Relaxed structures from a DFT study of B on As's site in AlAs (F-43m)

They can include metastable forms, forms that only their symmetry keeps from distorting, and reference structures, such as a clean host or a free molecule. Many lattices were held, and may come from another functional.

A supercell with the defect (32 Al, 31 As and 1 B atoms, charge -2), relaxed in r2SCAN:
64
Lattice="0 11.3537 0 -11.3537 0 0 0 0 11.3537" pbc="T T T"
Al -5.705 0.002 0.001
Al -2.809 2.839 0.001
Al -11.352 5.649 0.001
Al -5.699 5.655 0.016
Al -8.516 8.545 0.001
Al -2.815 8.539 0.016
Al -11.135 0.219 0.218
Al -8.733 2.622 0.218
B -9.935 1.42 1.42
As -4.258 1.42 1.42
As -7.139 4.215 1.393
As -1.377 4.215 1.446
As -9.935 7.096 1.42
As -4.258 7.097 1.42
As -7.139 9.978 1.446
As -1.377 9.978 1.393
Al -8.733 0.219 2.62
Al -11.135 2.622 2.62
Al -2.809 0.002 2.837
Al -5.705 2.839 2.837
Al -8.516 5.649 2.837
Al -2.815 5.655 2.821
Al -11.352 8.545 2.837
Al -5.699 8.54 2.821
As -7.139 1.393 4.215
As -1.377 1.446 4.215
As -9.961 4.215 4.215
As -9.909 9.978 4.215
As -4.256 4.253 4.253
As -7.102 7.098 4.253
As -1.415 7.095 4.253
As -4.26 9.94 4.253
Al -11.352 0.002 5.648
Al -8.516 2.839 5.648
Al -5.699 0.018 5.654
Al -2.815 2.823 5.654
Al -11.337 5.655 5.654
Al -5.681 5.674 5.672
Al -8.531 8.54 5.653
Al -2.834 8.521 5.672
As -9.935 1.42 7.097
As -4.258 1.42 7.097
As -7.102 4.253 7.098
As -1.414 4.253 7.095
As -9.935 7.097 7.096
As -4.258 7.096 7.097
As -7.101 9.94 7.095
As -1.415 9.94 7.099
Al -8.516 0.002 8.544
Al -2.815 0.018 8.538
Al -11.352 2.839 8.544
Al -5.699 2.823 8.538
Al -8.531 5.656 8.537
Al -2.834 5.674 8.519
Al -11.337 8.54 8.538
Al -5.68 8.521 8.519
As -4.26 4.253 9.94
As -7.101 7.095 9.94
As -1.414 7.098 9.94
As -4.256 9.94 9.94
As -7.139 1.446 9.978
As -1.377 1.393 9.978
As -9.908 4.216 9.978
As -9.961 9.978 9.978

A supercell with the defect (108 Al, 107 As and 1 B atoms, charge -2), relaxed in r2SCAN:
216
Lattice="0 17.0306 0 -17.0306 0 0 0 0 17.0306" pbc="T T T"
Al -5.664 0.008 0.007
Al -8.529 2.831 0.008
Al -11.392 5.639 0.021
Al -0.002 5.633 -0.001
Al -5.671 5.671 0.002
Al -14.2 8.502 0.008
Al -8.523 8.508 0.005
Al -2.832 8.509 0.001
Al -17.023 11.367 0.007
Al -11.36 11.36 0.002
Al -5.67 11.361 0.004
Al -8.521 14.199 0.001
Al -2.801 14.23 0.019
Al -11.397 17.029 -0.001
Al -16.807 0.223 0.22
Al -14.416 2.615 0.224
B -15.613 1.418 1.421
As -9.955 1.419 1.42
As -4.238 1.42 1.419
As -12.823 4.208 1.393
As -1.371 4.209 1.447
As -7.097 4.253 1.419
As -15.612 7.076 1.42
As -9.948 7.083 1.415
As -4.245 7.084 1.424
As -12.778 9.934 1.419
As -7.096 9.935 1.419
As -1.415 9.935 1.419
As -15.611 12.793 1.419
As -9.947 12.785 1.424
As -4.245 12.786 1.414
As -7.096 15.616 1.419
As -12.822 15.66 1.447
As -1.369 15.661 1.39
Al -14.412 0.223 2.615
Al -16.807 2.618 2.615
Al -8.528 0.008 2.831
Al -2.793 0 2.839
Al -11.397 2.84 2.84
Al -5.664 2.832 2.831
Al -14.191 5.634 2.84
Al -2.801 5.641 2.819
Al -8.522 5.671 2.837
Al -17.023 8.503 2.831
Al -11.36 8.509 2.837
Al -5.67 8.509 2.834
Al -14.199 11.367 2.831
Al -8.522 11.361 2.834
Al -2.831 11.361 2.836
Al -11.39 14.23 2.819
Al -5.669 14.2 2.836
Al 0 14.238 2.839
As -12.822 1.392 4.21
As -1.369 1.449 4.208
As -15.639 4.209 4.21
As -15.582 15.661 4.208
As -7.096 1.42 4.253
As -9.941 4.252 4.253
As -4.248 4.254 4.253
As -12.779 7.089 4.253
As -7.095 7.093 4.255
As -1.415 7.087 4.253
As -15.611 9.935 4.253
As -9.938 9.935 4.255
As -4.254 9.935 4.254
As -12.777 12.783 4.253
As -7.096 12.777 4.254
As -1.413 12.781 4.251
As -9.944 15.616 4.253
As -4.25 15.618 4.251
Al -11.39 0.02 5.64
Al 0 0 5.631
Al -14.19 2.841 5.633
Al -2.8 2.82 5.639
Al -17.011 5.641 5.64
Al -14.211 14.23 5.639
Al -5.669 0.002 5.67
Al -8.521 2.837 5.671
Al -11.358 5.673 5.673
Al -5.669 5.669 5.669
Al -14.194 8.51 5.671
Al -8.516 8.514 5.673
Al -2.83 8.509 5.668
Al -17.028 11.361 5.67
Al -11.362 11.361 5.669
Al -5.675 11.356 5.672
Al -8.522 14.201 5.668
Al -2.833 14.198 5.671
As -15.611 1.42 7.076
As -9.947 1.415 7.084
As -4.245 1.425 7.083
As -12.778 4.252 7.09
As -7.095 4.255 7.093
As -1.415 4.254 7.087
As -15.616 7.084 7.084
As -9.935 7.095 7.096
As -4.255 7.094 7.093
As -12.776 9.935 7.093
As -7.096 9.935 7.094
As -1.416 9.935 7.092
As -15.606 12.786 7.083
As -9.937 12.776 7.093
As -4.256 12.775 7.094
As -12.777 15.616 7.087
As -7.096 15.615 7.092
As -1.413 15.618 7.088
Al -14.199 0.008 8.502
Al -8.522 0.004 8.508
Al -2.831 0.002 8.508
Al -17.023 2.832 8.502
Al -11.36 2.837 8.509
Al -5.67 2.834 8.508
Al -14.194 5.671 8.509
Al -8.517 5.673 8.514
Al -2.83 5.669 8.508
Al -17.026 8.509 8.508
Al -11.358 8.514 8.514
Al -5.674 8.513 8.513
Al -14.197 11.361 8.508
Al -8.518 11.356 8.513
Al -2.834 11.356 8.513
Al -17.029 14.2 8.508
Al -11.362 14.201 8.508
Al -5.675 14.197 8.513
As -12.778 1.419 9.935
As -7.096 1.419 9.935
As -1.415 1.42 9.934
As -15.612 4.253 9.935
As -9.938 4.255 9.936
As -4.255 4.255 9.934
As -12.776 7.093 9.936
As -7.096 7.095 9.935
As -1.417 7.093 9.934
As -15.611 9.935 9.935
As -9.936 9.934 9.935
As -4.256 9.935 9.934
As -12.776 12.776 9.934
As -7.096 12.775 9.934
As -1.416 12.777 9.935
As -15.611 15.616 9.934
As -9.938 15.614 9.934
As -4.254 15.615 9.935
Al -17.023 0.008 11.366
Al -11.36 0.002 11.36
Al -5.67 0.004 11.36
Al -14.2 2.831 11.367
Al -8.523 2.834 11.361
Al -2.832 2.837 11.36
Al -11.363 5.668 11.362
Al -5.676 5.673 11.355
Al 0.001 5.671 11.36
Al -14.197 8.508 11.361
Al -8.518 8.513 11.357
Al -2.834 8.514 11.355
Al -17.026 11.361 11.36
Al -11.358 11.355 11.355
Al -5.674 11.357 11.356
Al -14.194 14.199 11.36
Al -8.516 14.196 11.355
Al -2.83 14.201 11.36
As -15.612 1.419 12.793
As -9.948 1.423 12.786
As -4.245 1.415 12.785
As -12.778 4.253 12.784
As -7.097 4.255 12.776
As -1.414 4.252 12.78
As -15.607 7.083 12.786
As -9.938 7.093 12.776
As -4.257 7.095 12.774
As -12.776 9.933 12.776
As -7.096 9.934 12.774
As -1.417 9.935 12.776
As -15.616 12.785 12.785
As -9.936 12.774 12.774
As -4.255 12.776 12.775
As -12.779 15.616 12.78
As -7.096 15.614 12.776
As -1.415 15.616 12.782
Al -8.522 0.001 14.199
Al -2.801 0.02 14.229
Al -11.392 2.818 14.231
Al -5.671 2.837 14.199
Al -0.002 2.84 14.236
Al -14.213 5.639 14.231
Al -8.523 5.668 14.201
Al -2.834 5.673 14.196
Al -11.363 8.507 14.201
Al -5.676 8.514 14.196
Al 0.001 8.509 14.198
Al -14.194 11.36 14.199
Al -8.517 11.355 14.197
Al -2.83 11.361 14.2
Al -17.011 14.23 14.229
Al -11.358 14.196 14.196
Al -5.669 14.201 14.2
Al -14.191 17.029 14.236
As -7.097 1.419 15.616
As -9.945 4.253 15.617
As -4.251 4.252 15.617
As -12.778 7.086 15.617
As -7.097 7.093 15.615
As -1.414 7.089 15.617
As -15.612 9.934 15.616
As -9.938 9.933 15.615
As -4.255 9.935 15.614
As -12.778 12.779 15.617
As -7.095 12.776 15.614
As -1.415 12.783 15.616
As -9.941 15.617 15.617
As -4.248 15.616 15.616
As -12.823 1.445 15.662
As -1.371 1.392 15.66
As -15.585 4.208 15.662
As -15.639 15.66 15.66
Al -2.795 2.841 17.029
Al -14.19 14.236 17.029

A supercell with the defect (32 Al, 31 As and 1 B atoms, charge -2), relaxed in HSE06 with r2SCAN's correction to the forces for the k-mesh:
64
Lattice="0 11.3524 0 -11.3524 0 0 0 0 11.3524" pbc="T T T"
Al -5.705 0.003 0.001
Al -2.808 2.838 0.001
Al -11.35 5.648 0.001
Al -5.698 5.655 0.016
Al -8.515 8.545 0.001
Al -2.815 8.538 0.016
Al -11.134 0.219 0.218
Al -8.731 2.622 0.217
B -9.933 1.419 1.42
As -4.258 1.419 1.42
As -7.139 4.215 1.392
As -1.376 4.214 1.447
As -9.934 7.096 1.42
As -4.258 7.096 1.42
As -7.139 9.977 1.447
As -1.376 9.977 1.392
Al -8.732 0.219 2.62
Al -11.134 2.621 2.62
Al -2.809 0.002 2.837
Al -5.705 2.838 2.836
Al -8.515 5.648 2.836
Al -2.815 5.655 2.821
Al -11.351 8.545 2.837
Al -5.699 8.539 2.821
As -7.139 1.392 4.214
As -1.376 1.447 4.215
As -9.961 4.214 4.214
As -9.907 9.977 4.215
As -4.256 4.252 4.252
As -7.101 7.097 4.252
As -1.415 7.094 4.253
As -4.26 9.939 4.253
Al -11.351 0.002 5.647
Al -8.515 2.838 5.646
Al -5.699 0.018 5.653
Al -2.815 2.823 5.653
Al -11.335 5.655 5.653
Al -5.68 5.673 5.671
Al -8.53 8.538 5.653
Al -2.834 8.52 5.672
As -9.934 1.419 7.096
As -4.258 1.419 7.096
As -7.101 4.253 7.097
As -1.414 4.252 7.094
As -9.934 7.096 7.096
As -4.258 7.095 7.096
As -7.101 9.939 7.094
As -1.415 9.939 7.098
Al -8.515 0.003 8.543
Al -2.815 0.018 8.537
Al -11.35 2.838 8.544
Al -5.698 2.823 8.536
Al -8.53 5.655 8.536
Al -2.833 5.673 8.518
Al -11.335 8.539 8.537
Al -5.68 8.52 8.518
As -4.259 4.252 9.939
As -7.101 7.094 9.939
As -1.414 7.097 9.939
As -4.256 9.939 9.939
As -7.139 1.447 9.977
As -1.376 1.392 9.978
As -9.906 4.215 9.977
As -9.961 9.977 9.978

A supercell with the defect (32 Al, 31 As and 1 B atoms, charge -2), relaxed in PBEsol with r2SCAN's correction to the forces for the k-mesh:
64
Lattice="0 11.3638 0 -11.3638 0 0 0 0 11.3638" pbc="T T T"
Al -5.712 0.002 0.001
Al -2.81 2.841 0.001
Al -11.362 5.652 0.001
Al -5.705 5.66 0.018
Al -2.817 8.547 0.016
Al -8.524 8.555 0.001
Al -11.142 0.223 0.219
Al -8.744 2.621 0.221
B -9.944 1.42 1.422
As -4.262 1.421 1.421
As -7.151 4.214 1.389
As -9.944 7.102 1.421
As -4.262 7.103 1.421
As -1.372 9.992 1.386
As -1.374 4.214 1.454
As -7.15 9.99 1.453
Al -8.741 0.223 2.62
Al -11.142 2.623 2.619
Al -2.808 0.004 2.838
Al -5.712 2.841 2.84
Al -8.524 5.652 2.84
Al -2.817 5.661 2.824
Al -5.704 8.547 2.824
Al -11.361 8.557 2.838
As -7.15 1.388 4.216
As -1.372 1.456 4.213
As -9.977 4.214 4.215
As -9.909 9.992 4.213
As -4.261 4.256 4.256
As -7.109 7.104 4.256
As -1.414 7.102 4.255
As -4.262 9.95 4.255
Al -11.361 0.004 5.649
Al -5.704 0.018 5.658
Al -8.524 2.841 5.651
Al -2.817 2.825 5.658
Al -11.347 5.661 5.658
Al -5.686 5.679 5.678
Al -8.539 8.547 5.658
Al -2.836 8.529 5.677
As -9.944 1.421 7.103
As -4.262 1.421 7.103
As -7.109 4.256 7.105
As -1.415 4.256 7.102
As -9.944 7.103 7.103
As -4.262 7.103 7.103
As -7.108 9.949 7.102
As -1.414 9.95 7.103
Al -2.817 0.018 8.545
Al -5.705 2.824 8.546
Al -8.54 5.66 8.546
Al -2.837 5.679 8.527
Al -11.347 8.547 8.545
Al -5.686 8.528 8.527
Al -8.524 0.002 8.553
Al -11.362 2.841 8.554
As -7.109 7.101 9.95
As -1.415 7.104 9.95
As -4.26 9.949 9.949
As -1.374 1.388 9.991
As -7.151 1.453 9.992
As -9.912 4.214 9.992
As -4.264 4.256 9.95
As -9.976 9.99 9.991
